Crystal record: MgNd2Ni2 (P4/mbm)

The starting structure is Materials Project mp-5925.

Method
VASP relaxed the atoms and the lattice in PBE, with PBE PAW potentials (Mg, Ni_pv, Nd_3), a 520 eV cutoff, Gaussian smearing of 0.1 eV and 4×4×7 k-points along the computed cell's own vectors. The spins are collinear and spin–orbit coupling is left out, so no moment has an orbital part. An atom's moment is the part within a sphere round it, so the atoms' moments needn't add up to the cell's.

Computing times, on virtual CPUs of a shared Intel Xeon server
Method | k-points | Work | Runs | Total CPU time
PBE (VASP) | 4×4×7 | 1 cell of 10 atoms, relaxed | 7 | 12 h
A total includes any relaxation, mostly from another method's geometry, and further runs for band edges, spin states, other properties or references, whose cells and meshes can differ.

The 4f electrons of Nd are frozen in the core, as in Nd³⁺, so no computed moment includes theirs. By Hund's rules the free ion has 3.27 μB, from spin and orbit together, and a crystal's field can lower that. The PBE formation energy is against the pure elements, each relaxed by the same method, and has no fitted corrections. In a test on known compounds, such values lay typically 0.05 eV per atom from measured enthalpies, and over 0.18 in one case of ten. It doesn't show whether the crystal is stable against other compounds.

Results
Net spin moment of the 10-atom cell, without the 4f electrons of Nd: PBE gives 0.00 μB
Formation energy: PBE gives −0.305 eV/atom
Volume: PBE gives 21.77 Å³ per atom

In PBE the state given has no atom with a moment of 0.1 μB or more, and no gap or one of under 0.1 eV. Its spins started with sizes of 1.5 μB on Ni. The crystal was first relaxed from a start with parallel spins, and two other patterns of signs were then tried at that geometry. Both ended with much the same moments as the first. An order that wasn't tried may lie lower. The relaxation kept the symmetry of the atoms and their starting spins. Any distortions of under 0.02 Å were then averaged out.

Structure
The crystal is tetragonal (P4/mbm). Its 10-atom cell in JSON:
{"lattice_angstrom": [[7.4874, 0.0, 0.0], [0.0, 7.4874, 0.0], [0.0, 0.0, 3.8836]], "species": ["Mg", "Mg", "Ni", "Ni", "Ni", "Ni", "Nd", "Nd", "Nd", "Nd"], "fractional": [[0.5, 0.5, 0.0], [0.0, 0.0, 0.0], [0.6189, 0.1189, 0.0], [0.8811, 0.6189, 0.0], [0.3811, 0.8811, 0.0], [0.1189, 0.3811, 0.0], [0.8257, 0.3257, 0.5], [0.6743, 0.8257, 0.5], [0.3257, 0.1743, 0.5], [0.1743, 0.6743, 0.5]]}

Spin moments in μB, without the 4f electrons of Nd, in the same order of atoms:
PBE: 0.00 0.00 0.00 0.00 0.00 0.00 0.00 0.00 0.00 0.00

Experiment
The measured lattice constant a is 7.5253 Å (Hoffmann et al., 2000), while PBE gives 7.487 Å. The measured lattice constant c is 3.8233 Å (Hoffmann et al., 2000), while PBE gives 3.884 Å.